Relaxed structures: SnSi3C2Ge2

One point defect at a time was put into SnSi3C2Ge2: Si vacancy (site 2 of 2); Ge vacancy; Sn vacancy. The perfect cell has 32 atoms. Its lattice was held, and the atoms relaxed.

SnSi3C2Ge2 (C2), relaxed in r2SCAN:
{"group": "C2", "cell": {"a": 11.038, "b": 5.087, "c": 5.171, "beta": 116.04}, "sites": [["C", "4c", 0.1358, 0.7324, 0.4129], ["Ge", "4c", 0.1321, 0.2722, 0.8668], ["Si", "2b", 0, 0.5651, 0.5], ["Si", "4c", 0.2494, 0.4969, 0.3179], ["Sn", "2a", 0, 0.9318, 0]]}

SnSi3C2Ge2 (C2), relaxed in PBEsol:
{"group": "C2", "cell": {"a": 10.982, "b": 5.08, "c": 5.17, "beta": 116.14}, "sites": [["C", "4c", 0.1359, 0.7326, 0.4133], ["Ge", "4c", 0.1326, 0.2727, 0.8674], ["Si", "2b", 0, 0.5673, 0.5], ["Si", "4c", 0.2494, 0.4967, 0.3201], ["Sn", "2a", 0, 0.9289, 0]]}

A neutral Si vacancy (site 2 of 2) in SnSi3C2Ge2 (C2), 32-atom cell, relaxed in r2SCAN:
31
Lattice="-2.3858 -5.0867 4.5875 2.3858 -5.0867 -4.5875 6.5624 0 8.8749" pbc="T T T"
C 1.48 -3.219 -0.698
Sn 0.039 -9.83 0.041
Sn 0.036 -4.646 -0.015
Si 2.362 -2.418 0.709
Si 2.437 -7.719 0.766
C 3.944 -6.711 0.831
Ge 0.615 -6.434 1.706
Ge 0.783 -1.113 2.025
Si 4.478 -5.582 2.163
Si -1.08 -2.769 2.364
Ge 2.772 -3.962 2.521
Ge 2.445 -9.3 2.592
Si 0.931 -5.074 3.631
C 5.129 -6.331 3.803
C -0.465 -3.745 3.872
Sn 3.18 -7.456 4.348
Sn 3.328 -2.291 4.393
C 7.033 -3.73 4.957
C 1.439 -6.267 5.078
Si 5.681 -5.128 5.226
Ge 3.78 -9.085 6.227
Ge 3.853 -3.969 6.238
Si 7.723 -2.749 6.448
Si 2.064 -5.421 6.701
Ge 6.055 -6.453 7.14
Ge 5.941 -1.272 7.073
Si 4.168 -7.622 8.081
Si 4.166 -2.534 8.133
C 2.793 -6.253 8.321
C 4.746 -3.634 9.607
Si 3.311 -4.986 9.736

A neutral Si vacancy (site 2 of 2) in SnSi3C2Ge2 (C2), 32-atom cell, relaxed in PBEsol:
31
Lattice="-2.3871 -5.0797 4.5863 2.3871 -5.0797 -4.5863 6.5109 0 8.8439" pbc="T T T"
C 1.467 -3.188 -0.709
Sn 0.041 -4.618 -0.015
Sn 0.04 -9.83 0.062
Si 2.427 -7.72 0.745
Si 2.343 -2.393 0.703
C 3.933 -6.71 0.788
Ge 0.626 -6.425 1.698
Si 4.451 -5.59 2.138
Ge 0.775 -1.119 2.079
Si -1.083 -2.784 2.365
Ge 2.746 -3.967 2.49
Ge 2.403 -9.279 2.599
Si 0.914 -5.068 3.638
C 5.098 -6.322 3.782
C -0.48 -3.758 3.87
Sn 3.155 -7.421 4.33
Sn 3.32 -2.288 4.362
C 6.985 -3.732 4.923
C 1.417 -6.249 5.079
Si 5.65 -5.124 5.194
Ge 3.749 -9.08 6.202
Ge 3.828 -3.966 6.224
Si 7.677 -2.748 6.397
Si 2.03 -5.407 6.695
Ge 5.886 -1.27 7.041
Ge 6.01 -6.448 7.12
Si 4.127 -7.613 8.06
Si 4.123 -2.531 8.121
C 2.768 -6.241 8.297
C 4.703 -3.628 9.587
Si 3.279 -4.97 9.692

A neutral Ge vacancy in SnSi3C2Ge2 (C2), 32-atom cell, relaxed in r2SCAN:
31
Lattice="-2.3858 -5.0867 4.5875 2.3858 -5.0867 -4.5875 6.5624 0 8.8749" pbc="T T T"
Si 1.203 -2.89 -2.297
Si 3.312 -5.123 -0.903
C 1.908 -3.745 -0.682
C 3.83 -6.327 0.53
Si 2.406 -7.601 0.718
Si 2.391 -2.541 0.778
Ge 0.546 -6.46 1.783
Ge 0.547 -1.366 1.751
Si 4.425 -5.412 2.093
Ge 2.736 -8.972 2.642
Ge 2.777 -3.874 2.735
C 5.074 -6.232 3.707
Si 0.896 -5.035 3.677
C -0.497 -3.693 3.861
Sn 3.268 -7.267 4.458
Sn 3.497 -2.483 4.831
C 7.07 -3.717 4.95
Si 5.649 -5.031 5.094
C 1.409 -6.245 5.151
Ge 3.823 -9.039 6.199
Si 1.866 -5.603 6.884
Ge 5.98 -6.402 7.026
Ge 6.007 -1.392 7.057
Si 4.203 -7.62 8.077
Si 4.134 -2.375 8.163
C 2.83 -6.281 8.311
Sn 6.575 -9.811 8.838
Sn 6.557 -4.729 8.855
C 4.657 -3.689 9.495
Si 3.294 -5.056 9.739
Si 5.355 -2.83 11.13

A neutral Ge vacancy in SnSi3C2Ge2 (C2), 32-atom cell, relaxed in PBEsol:
31
Lattice="-2.3871 -5.0797 4.5863 2.3871 -5.0797 -4.5863 6.5109 0 8.8439" pbc="T T T"
Si 1.21 -2.903 -2.291
Si 3.303 -5.121 -0.901
C 1.914 -3.745 -0.682
C 3.824 -6.328 0.517
Si 2.398 -7.588 0.688
Si 2.39 -2.53 0.758
Ge 0.544 -1.365 1.742
Ge 0.548 -6.456 1.779
Si 4.397 -5.412 2.079
Ge 2.706 -8.954 2.622
Ge 2.758 -3.856 2.727
C 5.04 -6.219 3.692
Si 0.88 -5.024 3.673
C -0.509 -3.687 3.842
Sn 3.239 -7.246 4.444
Sn 3.488 -2.483 4.846
C 7.016 -3.714 4.934
C 1.391 -6.228 5.136
Si 5.594 -5.011 5.07
Ge 3.797 -9.033 6.185
Si 1.835 -5.598 6.872
Ge 5.929 -6.395 6.998
Ge 5.965 -1.394 7.034
Si 4.157 -7.61 8.069
Si 4.082 -2.384 8.126
C 2.789 -6.282 8.302
Sn 6.518 -9.778 8.808
Sn 6.511 -4.709 8.826
C 4.61 -3.685 9.457
Si 3.262 -5.053 9.708
Si 5.298 -2.834 11.085

A neutral Sn vacancy in SnSi3C2Ge2 (C2), 32-atom cell, relaxed in r2SCAN:
{"group": "C2", "cell": {"a": 10.342, "b": 10.173, "c": 11.038, "beta": 116.04}, "sites": [["C", "4c", 0.1986, 0.8845, 0.6422], ["C", "4c", 0.2064, 0.3837, 0.6335], ["C", "4c", 0.2094, 0.6314, 0.1345], ["C", "4c", 0.2394, 0.1411, 0.1499], ["Ge", "4c", 0.0537, 0.8746, 0.9033], ["Ge", "4c", 0.0621, 0.3582, 0.8678], ["Ge", "4c", 0.0709, 0.1166, 0.3649], ["Ge", "4c", 0.0722, 0.614, 0.367], ["Si", "4c", 0.1508, 0.002, 0.7616], ["Si", "4c", 0.1544, 0.4979, 0.7484], ["Si", "4c", 0.1593, 0.752, 0.244], ["Si", "4c", 0.1695, 0.2488, 0.2463], ["Si", "4c", 0.2446, 0.966, 0.5028], ["Si", "4c", 0.2486, 0.715, 0.9986], ["Sn", "2a", 0, 0.5321, 0], ["Sn", "2b", 0, 0.2811, 0.5], ["Sn", "2b", 0, 0.7796, 0.5]]}

A neutral Sn vacancy in SnSi3C2Ge2 (C2), 32-atom cell, relaxed in PBEsol:
{"group": "C2", "cell": {"a": 10.341, "b": 10.159, "c": 10.982, "beta": 116.14}, "sites": [["C", "4c", 0.1985, 0.8845, 0.6428], ["C", "4c", 0.2077, 0.3834, 0.6333], ["C", "4c", 0.2091, 0.6317, 0.1348], ["C", "4c", 0.2396, 0.1403, 0.1496], ["Ge", "4c", 0.0544, 0.8771, 0.9054], ["Ge", "4c", 0.0617, 0.3575, 0.8671], ["Ge", "4c", 0.0708, 0.117, 0.3647], ["Ge", "4c", 0.0713, 0.6131, 0.366], ["Si", "4c", 0.1518, 0.0018, 0.7619], ["Si", "4c", 0.1563, 0.4968, 0.7483], ["Si", "4c", 0.1587, 0.7525, 0.2434], ["Si", "4c", 0.1708, 0.2488, 0.246], ["Si", "4c", 0.2441, 0.9647, 0.5033], ["Si", "4c", 0.2477, 0.7148, 0.9985], ["Sn", "2a", 0, 0.5335, 0], ["Sn", "2b", 0, 0.283, 0.5], ["Sn", "2b", 0, 0.7801, 0.5]]}
